Computed properties of Sc2CrCo9 (P4/mmm)

Sc2CrCo9 was built from Sc2CrPt9 (P4/mmm) by replacing Pt by Ni, then replacing Ni by Co.

Method
We optimised the atoms and lattice with plane-wave PBEsol in VASP, keeping the symmetry. For comparison we relaxed it with the machine-learned potential PET-OMat-S.

Computing times, on virtual CPUs of a shared Intel Xeon server
Method | k-points | One run
PBEsol (VASP) | 9×9×3 | not given
mBEEF (VASP) | 9×9×3 | not given
PET-OMat-S | n/a | under 1 s on 1 CPU
PBEsol+DMFT (w2dynamics) | 10×10×4 | 12 min on 16 CPUs
One run is the wall time to compute the 12-atom cell from scratch, at fixed geometry with those k-points, plus any analysis of its bands, orbitals and charges, which differs between methods. DMFT's k-points and times are for primitive cells, which can have fewer atoms, and one run covers its bands and all the iterations of its loop.

A machine-learned potential finds that this structure, once disturbed, distorts and gains at least 10 meV per atom. The spins were started parallel, and another order may lie lower.

Structure
The crystal is tetragonal (P4/mmm). Its primitive cell in JSON:
{"lattice_angstrom": [[0.0, 3.5839, 0.0], [0.0, 0.0, 3.5839], [10.7814, 0.0, 0.0]], "species": ["Sc", "Sc", "Cr", "Co", "Co", "Co", "Co", "Co", "Co", "Co", "Co", "Co"], "fractional": [[0.0, 0.0, 0.3246], [0.0, 0.0, 0.6754], [0.0, 0.0, 0.0], [0.5, 0.5, 0.0], [0.0, 0.5, 0.5], [0.5, 0.0, 0.5], [0.5, 0.5, 0.3271], [0.5, 0.5, 0.6729], [0.0, 0.5, 0.1479], [0.0, 0.5, 0.8521], [0.5, 0.0, 0.1479], [0.5, 0.0, 0.8521]]}

Properties
Property | Method and value
Formation energy (eV/atom) | PET-OMat-S gives −0.041
Volume per atom (Å³) | PET-OMat-S gives 11.99
Bulk modulus (GPa) | PET-OMat-S gives 124

Dynamical mean-field theory (PBEsol+DMFT in w2dynamics; U = 7.3 eV and J = 0.88 eV on Co d; U = 4.5 eV and J = 0.7 eV on Cr d) describes the paramagnet at 600 K. Such results depend on U and J. The paramagnet is a Fermi liquid. It has a mass enhancement of 1.8 and no large unscreened d moment.

Stability
At 0 K, PET-OMat-S finds it unstable, with imaginary vibration in a supercell of 48 atoms (down to 74i cm⁻¹).